Relaxed structures: C4N4O4Si

In C4N4O4Si, every Si atom was replaced by Ge or Sn. Each began in the structure of C4N4O4Si, and the atoms and the lattice relaxed within its symmetry.

C4N4O4Si (P21/c), relaxed in r2SCAN+D3(BJ):
{"group": "P2_1/c", "cell": {"a": 10.366, "b": 7.106, "c": 9.856, "beta": 98.39}, "sites": [["C", "4e", 0.0353, 0.167, 0.6771], ["C", "4e", 0.2006, 0.5985, 0.6222], ["C", "4e", 0.3301, 0.5168, 0.9769], ["C", "4e", 0.4517, 0.5105, 0.3202], ["N", "4e", 0.1004, 0.1626, 0.7877], ["N", "4e", 0.1849, 0.0312, 0.044], ["N", "4e", 0.265, 0.123, 0.4695], ["N", "4e", 0.3589, 0.0603, 0.8573], ["O", "4e", 0.0323, 0.6718, 0.9283], ["O", "4e", 0.2108, 0.7209, 0.7019], ["O", "4e", 0.3898, 0.6565, 0.9892], ["O", "4e", 0.4569, 0.0794, 0.2164], ["Si", "4e", 0.2288, 0.1564, 0.9131]]}

C4N4O4Si (P21/c), relaxed in rVV10:
{"group": "P2_1/c", "cell": {"a": 10.415, "b": 7.113, "c": 9.877, "beta": 98.2}, "sites": [["C", "4e", 0.0349, 0.1662, 0.6756], ["C", "4e", 0.2002, 0.6001, 0.6232], ["C", "4e", 0.3306, 0.5179, 0.9772], ["C", "4e", 0.4531, 0.5119, 0.3198], ["N", "4e", 0.0997, 0.1611, 0.7869], ["N", "4e", 0.1845, 0.0303, 0.0444], ["N", "4e", 0.2643, 0.1221, 0.4685], ["N", "4e", 0.3591, 0.0591, 0.8556], ["O", "4e", 0.0328, 0.6714, 0.9305], ["O", "4e", 0.2101, 0.7231, 0.7041], ["O", "4e", 0.3912, 0.6584, 0.991], ["O", "4e", 0.4542, 0.0814, 0.2159], ["Si", "4e", 0.2287, 0.1556, 0.9123]]}

C4N4O4Ge (P21/c), relaxed in r2SCAN+D3(BJ):
{"group": "P2_1/c", "cell": {"a": 11.009, "b": 7.276, "c": 9.143, "beta": 94.21}, "sites": [["C", "4e", 0.0269, 0.1623, 0.6594], ["C", "4e", 0.2062, 0.5954, 0.6231], ["C", "4e", 0.3115, 0.506, 0.9515], ["C", "4e", 0.4401, 0.0107, 0.8221], ["Ge", "4e", 0.2132, 0.1568, 0.887], ["N", "4e", 0.0765, 0.1135, 0.7746], ["N", "4e", 0.1943, 0.0493, 0.0599], ["N", "4e", 0.2293, 0.1017, 0.4261], ["N", "4e", 0.3416, 0.0789, 0.7936], ["O", "4e", 0.0285, 0.7001, 0.95], ["O", "4e", 0.2152, 0.7274, 0.6952], ["O", "4e", 0.3842, 0.6207, 0.976], ["O", "4e", 0.4631, 0.0548, 0.1612]]}

C4N4O4Ge (P21/c), relaxed in rVV10:
{"group": "P2_1/c", "cell": {"a": 11.05, "b": 7.273, "c": 9.178, "beta": 94.03}, "sites": [["C", "4e", 0.0263, 0.1623, 0.6595], ["C", "4e", 0.2065, 0.5975, 0.6235], ["C", "4e", 0.3136, 0.5086, 0.9514], ["C", "4e", 0.4417, 0.01, 0.8217], ["Ge", "4e", 0.2138, 0.1572, 0.8868], ["N", "4e", 0.0748, 0.1117, 0.7755], ["N", "4e", 0.1944, 0.0502, 0.0627], ["N", "4e", 0.2294, 0.0974, 0.4264], ["N", "4e", 0.3432, 0.0788, 0.7903], ["O", "4e", 0.0291, 0.7007, 0.9506], ["O", "4e", 0.2157, 0.7321, 0.6947], ["O", "4e", 0.3877, 0.6233, 0.9755], ["O", "4e", 0.461, 0.0565, 0.1599]]}

C4N4O4Sn (P21/c), relaxed in r2SCAN+D3(BJ):
{"group": "P2_1/c", "cell": {"a": 11.241, "b": 7.286, "c": 9.217, "beta": 94.85}, "sites": [["C", "4e", 0.0272, 0.1588, 0.648], ["C", "4e", 0.2016, 0.6087, 0.6443], ["C", "4e", 0.3162, 0.524, 0.9662], ["C", "4e", 0.4522, 0.0116, 0.827], ["N", "4e", 0.0668, 0.1052, 0.7659], ["N", "4e", 0.1888, 0.0373, 0.0838], ["N", "4e", 0.2337, 0.0815, 0.4457], ["N", "4e", 0.3563, 0.0797, 0.7927], ["O", "4e", 0.0179, 0.7031, 0.9656], ["O", "4e", 0.2112, 0.743, 0.7133], ["O", "4e", 0.3894, 0.6371, 0.9871], ["O", "4e", 0.4528, 0.053, 0.1506], ["Sn", "4e", 0.2144, 0.1538, 0.8939]]}

C4N4O4Sn (P21/c), relaxed in rVV10:
{"group": "P2_1/c", "cell": {"a": 11.302, "b": 7.283, "c": 9.24, "beta": 94.7}, "sites": [["C", "4e", 0.0258, 0.1584, 0.6484], ["C", "4e", 0.2024, 0.6094, 0.6437], ["C", "4e", 0.3182, 0.5264, 0.9647], ["C", "4e", 0.454, 0.0128, 0.8254], ["N", "4e", 0.0649, 0.1024, 0.7667], ["N", "4e", 0.189, 0.0401, 0.0861], ["N", "4e", 0.2335, 0.0766, 0.4458], ["N", "4e", 0.3584, 0.0812, 0.7872], ["O", "4e", 0.02, 0.7038, 0.9655], ["O", "4e", 0.2126, 0.7467, 0.7113], ["O", "4e", 0.3932, 0.6388, 0.9846], ["O", "4e", 0.4507, 0.0523, 0.1498], ["Sn", "4e", 0.2154, 0.1545, 0.8921]]}

C4N4O4Ge (P21/c), held on the lattice of C4N4O4Si, relaxed in r2SCAN+D3(BJ):
{"group": "P2_1/c", "cell": {"a": 10.421, "b": 7.073, "c": 9.847, "beta": 98.25}, "sites": [["C", "4e", 0.0304, 0.1392, 0.6636], ["C", "4e", 0.2074, 0.5945, 0.6328], ["C", "4e", 0.3108, 0.0009, 0.4615], ["C", "4e", 0.4516, 0.555, 0.3328], ["Ge", "4e", 0.2191, 0.1319, 0.9013], ["N", "4e", 0.0874, 0.0773, 0.7694], ["N", "4e", 0.1799, 0.0399, 0.0598], ["N", "4e", 0.2296, 0.1161, 0.419], ["N", "4e", 0.3729, 0.0458, 0.8723], ["O", "4e", 0.0314, 0.6865, 0.9389], ["O", "4e", 0.2279, 0.7185, 0.711], ["O", "4e", 0.3811, 0.622, 0.0002], ["O", "4e", 0.4649, 0.1457, 0.2014]]}

C4N4O4Ge (P21/c), held on the lattice of C4N4O4Si, relaxed in rVV10:
{"group": "P2_1/c", "cell": {"a": 10.416, "b": 7.111, "c": 9.879, "beta": 98.19}, "sites": [["C", "4e", 0.0301, 0.1378, 0.6625], ["C", "4e", 0.2078, 0.5958, 0.6344], ["C", "4e", 0.3109, 0.0014, 0.4622], ["C", "4e", 0.4531, 0.5595, 0.3339], ["Ge", "4e", 0.2195, 0.1304, 0.9013], ["N", "4e", 0.0864, 0.0718, 0.7681], ["N", "4e", 0.1789, 0.0401, 0.0623], ["N", "4e", 0.2279, 0.1147, 0.4177], ["N", "4e", 0.3778, 0.0466, 0.8762], ["O", "4e", 0.0318, 0.6873, 0.9404], ["O", "4e", 0.2291, 0.7211, 0.7125], ["O", "4e", 0.3824, 0.621, 0.0027], ["O", "4e", 0.4646, 0.1539, 0.2017]]}
